Monoclinic CaMn2O3 from first principles

The starting structure is that of SrFe2OS2 (Pmn21), with Fe replaced by Mn, S replaced by O, and Sr replaced by Ca.

Method
VASP relaxed the atoms and the lattice in PBE+U, with PBE PAW potentials (O, Ca_pv, Mn_pv), a 520 eV cutoff, Gaussian smearing of 0.05 eV, U = 3.9 eV on Mn d and 4×4×3 k-points along the computed cell's own vectors. r2SCAN was run once at that geometry, with no U, from the same starting spins. The spins are collinear and spin–orbit coupling is left out, so no moment has an orbital part. An atom's moment is the part within a sphere round it, so the atoms' moments needn't add up to the cell's. In a test, such moments on V to Ni lay typically 0.2 to 0.4 μB from measured ordered moments. In a test, a search of spin orders like the one below ended with antiparallel spins for three in four known antiferromagnets, and with parallel ones for seven in eight ferromagnets.

Computing times, on virtual CPUs of a shared server
Method | k-points | Work | Runs | Total CPU time
PBE+U (VASP) | 4×4×3 | 1 cell of 24 atoms, relaxed | 10 | 4.8 h
r2SCAN (VASP) | 4×4×3 | 1 cell of 24 atoms, fixed geometry | 1 | 80 min
A total includes any relaxation, mostly from another method's geometry, and further runs for band edges, spin states, other properties or references, whose cells and meshes can differ.

The relaxed crystal lies within 0.1 Å of the higher symmetry Pmmn. In a test of crystals so near a higher symmetry, about one in twenty had stopped over 1 meV per atom short of its minimum. The PBE+U formation energy is against the pure elements, each relaxed by the same method but with no U on Mn. It includes the fitted corrections of Wang et al. (2021) that the Materials Project uses: −0.687 eV for each O and −1.668 eV for each Mn. In a test on known compounds, such values lay typically 0.05 eV per atom from measured enthalpies, and over 0.18 in one case of ten. It doesn't show whether the crystal is stable against other compounds.

Structure
The crystal is monoclinic (P21/m). Its 24-atom cell in POSCAR format:
CaMn2O3
1.0
6.3472 0.0347 0
3.2051 5.933 0
0 0 9.2872
O Ca Mn
12 4 8
Direct
0.569 0.8681 0
0.181 0.1319 0.5
0.8418 0.311 0.1745
0.8418 0.311 0.8255
0.9082 0.689 0.6745
0.9082 0.689 0.3255
0.069 0.8681 0
0.681 0.1319 0.5
0.3418 0.311 0.1745
0.3418 0.311 0.8255
0.4082 0.689 0.6745
0.4082 0.689 0.3255
0.5768 0.8462 0.5
0.1732 0.1538 0
0.0768 0.8462 0.5
0.6732 0.1538 0
0.6683 0.6733 0.826
0.0817 0.3267 0.326
0.6683 0.6733 0.174
0.0817 0.3267 0.674
0.1683 0.6733 0.826
0.5817 0.3267 0.326
0.1683 0.6733 0.174
0.5817 0.3267 0.674

Spin moments in μB, in the same order of atoms:
PBE+U: 0.00 0.00 −0.02 0.02 −0.02 0.02 0.00 0.00 0.02 −0.02 0.02 −0.02 0.00 0.00 0.00 0.00 4.49 4.49 −4.49 −4.49 −4.49 −4.49 4.49 4.49
r2SCAN: 0.00 0.00 −0.04 0.04 −0.04 0.04 0.00 0.00 0.04 −0.04 0.04 −0.04 0.00 0.00 0.00 0.00 4.33 4.33 −4.33 −4.33 −4.33 −4.33 4.33 4.33

Results
Net spin moment of the 24-atom cell: PBE+U gives 0.00 μB, r2SCAN gives 0.00 μB
Formation energy: PBE+U gives −2.348 eV/atom
Volume: PBE+U gives 14.53 Å³ per atom

In PBE+U the state given has antiparallel spins that cancel, and a gap at the computed k-points. Its spins started with sizes of 5 μB on Mn. The cell was doubled to hold this order. The crystal was first relaxed from a start with parallel spins, and two other patterns of signs were then tried at that geometry. The lower lay 115 meV per atom of Mn below the first state, so it was relaxed in its turn and is the one given. The first had parallel spins, with a net moment of 40.00 μB for this cell. An order that wasn't tried may lie lower. The relaxation kept the symmetry of the atoms and their starting spins. Any distortions of under 0.02 Å were then averaged out. The crystal started in the space group Pmn21 and ended in P21/m. That change may belong to this one state at 0 K, and need not be seen in a sample.